Relaxed structures: Y2ScN3

One point defect at a time was put into Y2ScN3: Y vacancy; Cu interstitial; H interstitial. The perfect cell has 36 atoms. Its lattice was held, and the atoms relaxed.

Y2ScN3 (Cmc21), relaxed in r2SCAN+D3(BJ):
{"group": "Cmc2_1", "cell": {"a": 11.716, "b": 6.713, "c": 4.809}, "sites": [["N", "4a", 0, 0.1511, 0.591], ["N", "8b", 0.1586, 0.3247, 0.0737], ["Sc", "4a", 0, 0.1601, 0.0571], ["Y", "8b", 0.163, 0.3288, 0.5662]]}

A neutral Y vacancy in Y2ScN3 (Cmc21), 36-atom cell, relaxed in r2SCAN:
35
Lattice="0 6.7338 4.8283 -5.875 -3.3669 4.8283 5.875 -3.3669 4.8283" pbc="T T T"
Sc 0.052 2.255 1.842
Y 1.916 -1.061 1.933
Y -1.996 -1.178 2.21
Sc 0.067 -2.268 4.454
Y 3.922 -2.259 4.477
N 1.897 -1.183 4.492
N -1.589 -1.028 4.489
Y -1.912 1.208 4.49
Y 1.905 1.162 4.482
Sc -0.025 4.397 4.51
N -0.014 2.342 4.664
Y -1.99 -1.185 6.758
N -0.003 -2.364 6.918
N 4.009 -2.194 6.886
Y 1.914 -1.162 6.889
N -1.904 1.188 6.901
N 1.869 1.177 6.897
Y 3.975 2.205 6.894
Sc -0.021 2.308 6.902
N -0.011 4.428 6.901
Y -3.98 2.29 7.037
Sc 0.043 -4.472 7.102
N -4.044 -2.161 7.064
N 0.012 2.362 9.15
N -0.132 -4.318 9.315
Sc -0.009 -2.246 9.299
N -1.855 -1.186 9.323
N 1.846 -1.153 9.293
Y -1.876 1.107 9.306
Y 1.906 1.155 9.308
N -3.998 1.87 9.321
N 3.991 2.155 9.295
N 1.821 1.204 11.563
N 0.011 -2.362 11.712
N -1.839 1.181 11.734

A neutral Y vacancy in Y2ScN3 (Cmc21), 36-atom cell, relaxed in PBEsol:
35
Lattice="0 6.6816 4.7996 -5.8323 -3.3408 4.7996 5.8323 -3.3408 4.7996" pbc="T T T"
Sc 0.052 2.235 1.833
Y 1.906 -1.053 1.923
Y -1.983 -1.169 2.196
Sc 0.067 -2.249 4.424
Y 3.892 -2.242 4.451
N 1.885 -1.171 4.465
N -1.582 -1.018 4.462
Y -1.899 1.202 4.463
Y 1.892 1.154 4.457
Sc -0.026 4.366 4.486
N -0.013 2.323 4.644
Y -1.977 -1.176 6.719
N 3.98 -2.179 6.844
Y 1.9 -1.153 6.848
N -0.006 -2.343 6.881
N -1.893 1.175 6.86
N 1.857 1.167 6.857
Y 3.945 2.187 6.853
Sc -0.021 2.289 6.862
N -0.01 4.4 6.86
N -4.013 -2.146 7.029
Y -3.95 2.272 6.993
Sc 0.042 -4.439 7.055
N 0.01 2.343 9.09
Sc -0.008 -2.229 9.243
N 1.835 -1.143 9.237
Y -1.861 1.097 9.25
N 3.961 2.139 9.24
N -0.126 -4.291 9.259
N -1.844 -1.177 9.269
Y 1.892 1.146 9.251
N -3.966 1.859 9.265
N 1.809 1.193 11.487
N 0.013 -2.343 11.639
N -1.829 1.171 11.665

A neutral Y vacancy in Y2ScN3 (Cmc21), 36-atom cell, relaxed in r2SCAN+D3(BJ):
35
Lattice="0 6.7131 4.8088 -5.8578 -3.3565 4.8088 5.8578 -3.3565 4.8088" pbc="T T T"
Sc 0.052 2.247 1.845
Y 1.912 -1.058 1.926
Y -1.992 -1.176 2.202
Sc 0.067 -2.262 4.44
Y 3.914 -2.253 4.46
N 1.893 -1.18 4.471
N -1.589 -1.028 4.471
Y -1.91 1.203 4.472
Y 1.901 1.157 4.464
Sc -0.026 4.386 4.49
N -0.014 2.334 4.632
Y -1.986 -1.181 6.732
N -0.003 -2.356 6.886
N 3.997 -2.187 6.859
Y 1.909 -1.157 6.861
N -1.897 1.186 6.873
N 1.862 1.175 6.868
Y 3.96 2.2 6.865
Sc -0.021 2.3 6.874
N -0.012 4.413 6.871
N -4.033 -2.155 7.032
Y -3.968 2.286 7.01
Sc 0.044 -4.459 7.066
N 0.012 2.354 9.121
N -0.122 -4.309 9.278
Sc -0.006 -2.241 9.263
N -1.849 -1.184 9.283
N 1.839 -1.149 9.257
Y -1.871 1.103 9.268
Y 1.901 1.151 9.271
N -3.987 1.869 9.283
N 3.979 2.149 9.259
N 1.816 1.202 11.519
N 0.01 -2.353 11.666
N -1.834 1.178 11.686

A neutral Cu interstitial in Y2ScN3 (Cmc21), 36-atom cell, relaxed in r2SCAN:
37
Lattice="0 6.7338 4.8283 -5.875 -3.3669 4.8283 5.875 -3.3669 4.8283" pbc="T T T"
Y -1.848 -1.101 1.993
Y 1.848 -1.101 1.993
Sc 0 2.207 1.96
Sc 0 -2.298 4.44
Y -3.738 -2.086 4.429
Y 3.738 -2.086 4.429
Sc 0 4.257 4.407
N -1.743 -1.111 4.455
N 1.743 -1.111 4.455
Y -1.922 1.162 4.46
Y 1.922 1.162 4.46
N 0 2.252 4.472
Sc 0 -4.492 6.883
N 0 -2.411 6.947
N -3.948 -2.148 6.862
N 3.948 -2.148 6.862
Y -1.869 -1.134 6.914
Y 1.869 -1.134 6.914
N -1.899 1.2 6.895
N 1.899 1.2 6.895
Y -3.982 2.232 6.856
Y 3.982 2.232 6.856
Sc 0 2.259 6.907
N 0 4.334 6.872
N 0 -4.585 9.278
Sc 0 -2.34 9.29
N -1.822 -1.171 9.297
N 1.822 -1.171 9.297
Y -1.942 1.174 9.291
Y 1.942 1.174 9.291
N -4.113 2.281 9.262
N 0 2.308 9.293
N 4.113 2.281 9.262
N 0 -2.434 11.668
N -1.947 1.223 11.676
N 1.947 1.223 11.676
Cu 0 -0.053 14.095

A neutral Cu interstitial in Y2ScN3 (Cmc21), 36-atom cell, relaxed in PBEsol:
37
Lattice="0 6.6816 4.7996 -5.8323 -3.3408 4.7996 5.8323 -3.3408 4.7996" pbc="T T T"
Sc 0 2.176 1.928
Y -1.83 -1.088 1.975
Y 1.83 -1.088 1.975
Sc 0 4.223 4.343
Sc 0 -2.284 4.389
Y -3.7 -2.068 4.391
Y 3.7 -2.068 4.391
N -1.724 -1.094 4.432
N 1.724 -1.094 4.432
Y -1.913 1.157 4.429
Y 1.913 1.157 4.429
N 0 2.231 4.486
Sc 0 -4.466 6.829
N -3.916 -2.129 6.823
N 3.916 -2.129 6.823
Y -3.955 2.217 6.809
Sc 0 2.238 6.846
Y 3.955 2.217 6.809
N 0 -2.397 6.936
Y -1.852 -1.124 6.865
Y 1.852 -1.124 6.865
N -1.892 1.192 6.855
N 1.892 1.192 6.855
N 0 4.303 6.875
N 0 -4.566 9.233
Sc 0 -2.329 9.219
N -1.806 -1.16 9.241
N 1.806 -1.16 9.241
Y -1.934 1.166 9.23
Y 1.934 1.166 9.23
N -4.089 2.266 9.206
N 4.089 2.266 9.206
N 0 2.282 9.258
N 0 -2.422 11.619
N -1.939 1.214 11.606
N 1.939 1.214 11.606
Cu 0 -0.043 14.047

A neutral Cu interstitial in Y2ScN3 (Cmc21), 36-atom cell, relaxed in r2SCAN+D3(BJ):
37
Lattice="0 6.7131 4.8088 -5.8578 -3.3565 4.8088 5.8578 -3.3565 4.8088" pbc="T T T"
Y -1.842 -1.096 1.989
Y 1.842 -1.096 1.989
Sc 0 2.2 1.964
Sc 0 -2.294 4.436
Y -3.725 -2.078 4.416
Y 3.725 -2.078 4.416
N -1.735 -1.107 4.436
N 1.735 -1.107 4.436
Y -1.919 1.16 4.444
Y 1.919 1.16 4.444
N 0 2.243 4.439
Sc 0 4.245 4.407
N -3.934 -2.139 6.834
N 3.934 -2.139 6.834
Y -3.973 2.226 6.83
Y 3.973 2.226 6.83
N 0 4.318 6.826
Sc 0 -4.484 6.859
N 0 -2.405 6.903
Y -1.862 -1.129 6.887
Y 1.862 -1.129 6.887
N -1.895 1.197 6.865
N 1.895 1.197 6.865
Sc 0 2.248 6.885
N 0 -4.57 9.235
N -4.099 2.273 9.226
N 0 2.298 9.249
N 4.099 2.273 9.226
Sc 0 -2.337 9.258
N -1.816 -1.168 9.259
N 1.816 -1.168 9.259
Y -1.94 1.17 9.255
Y 1.94 1.17 9.255
N 0 -2.426 11.611
N -1.943 1.22 11.629
N 1.943 1.22 11.629
Cu 0 -0.049 14.024

A neutral H interstitial in Y2ScN3 (Cmc21), 36-atom cell, relaxed in r2SCAN:
37
Lattice="0 6.7338 4.8283 -5.875 -3.3669 4.8283 5.875 -3.3669 4.8283" pbc="T T T"
Y -1.774 -1.182 2.101
Y 1.922 -1.182 2.085
Sc -0.002 2.263 2.101
Sc 0.014 -2.341 4.527
Y 3.941 -2.272 4.516
Y -3.958 -2.215 4.542
N -1.848 -1.214 4.489
N 1.865 -1.223 4.502
Y -1.919 1.125 4.493
Y 1.92 1.111 4.489
N 0.003 2.317 4.486
Sc 0.016 4.418 4.467
H 1.901 -4.527 6.55
N -0.014 -2.389 6.906
N -4.012 -2.203 6.903
N 4.019 -2.236 6.914
Y -1.916 -1.162 6.914
Y 1.914 -1.198 6.902
N 1.862 1.134 6.903
N -1.889 1.173 6.903
Y -3.961 2.201 6.894
Y 3.955 2.179 6.894
Sc 0.002 2.251 6.877
N 0.049 4.331 6.9
Sc -0.151 -4.457 6.955
Y 1.913 1.109 9.247
N -0.027 -4.418 9.285
Sc -0.008 -2.313 9.329
N -1.865 -1.204 9.322
N 1.858 -1.2 9.324
Y -1.928 1.131 9.308
N 4.009 2.132 9.333
N -4.013 2.207 9.294
N -0.002 2.3 9.35
N 0.02 -2.368 11.734
N -1.902 1.135 11.74
N 1.873 1.232 11.735

A neutral H interstitial in Y2ScN3 (Cmc21), 36-atom cell, relaxed in PBEsol:
37
Lattice="0 6.6816 4.7996 -5.8323 -3.3408 4.7996 5.8323 -3.3408 4.7996" pbc="T T T"
Y -1.75 -1.178 2.062
Y 1.91 -1.182 2.063
Sc -0.001 2.239 2.074
N -1.84 -1.206 4.45
Sc 0.021 4.378 4.42
Sc 0.011 -2.32 4.484
Y 3.918 -2.252 4.475
Y -3.928 -2.209 4.511
N 1.854 -1.216 4.468
Y -1.915 1.114 4.455
Y 1.907 1.095 4.451
N 0 2.288 4.453
Y -3.932 2.203 6.849
Sc -0.002 2.222 6.819
Y 3.926 2.152 6.844
Sc -0.161 -4.434 6.859
H 1.893 -4.395 6.869
N -0.007 -2.373 6.854
N -3.98 -2.196 6.854
N 3.984 -2.221 6.86
Y -1.903 -1.159 6.861
Y 1.901 -1.18 6.855
N 1.847 1.13 6.857
N -1.885 1.159 6.851
N 0.054 4.286 6.86
N -0.02 -4.388 9.231
Y -1.926 1.106 9.236
Y 1.9 1.128 9.204
N -3.983 2.18 9.235
Sc -0.002 -2.298 9.26
N -1.851 -1.208 9.255
N 1.844 -1.171 9.266
N 3.994 2.118 9.265
N -0.022 2.279 9.306
N 0.028 -2.351 11.662
N -1.895 1.111 11.656
N 1.864 1.235 11.657

A neutral H interstitial in Y2ScN3 (Cmc21), 36-atom cell, relaxed in r2SCAN+D3(BJ):
37
Lattice="0 6.7131 4.8088 -5.8578 -3.3565 4.8088 5.8578 -3.3565 4.8088" pbc="T T T"
Y -1.769 -1.179 2.092
Y 1.917 -1.177 2.076
Sc -0.002 2.255 2.09
Sc 0.016 4.404 4.449
Sc 0.014 -2.333 4.506
Y 3.929 -2.266 4.497
Y -3.946 -2.207 4.522
N -1.842 -1.211 4.471
N 1.859 -1.22 4.484
Y -1.914 1.122 4.475
Y 1.915 1.107 4.471
N 0.003 2.309 4.468
H 1.895 -4.506 6.52
Sc 0.002 2.242 6.85
Sc -0.15 -4.445 6.925
N -0.013 -2.381 6.879
N -4 -2.196 6.876
N 4.007 -2.229 6.886
Y -1.911 -1.158 6.886
Y 1.909 -1.195 6.875
N 1.856 1.13 6.875
N -1.884 1.17 6.875
Y -3.949 2.197 6.866
Y 3.943 2.171 6.867
N 0.05 4.317 6.874
N -0.027 -4.405 9.25
Y 1.908 1.105 9.211
Sc -0.007 -2.306 9.291
N -1.859 -1.201 9.284
N 1.853 -1.196 9.286
Y -1.924 1.126 9.271
N 3.998 2.124 9.296
N -4.002 2.201 9.257
N -0.003 2.292 9.314
N 0.02 -2.36 11.687
N -1.897 1.129 11.693
N 1.868 1.232 11.687
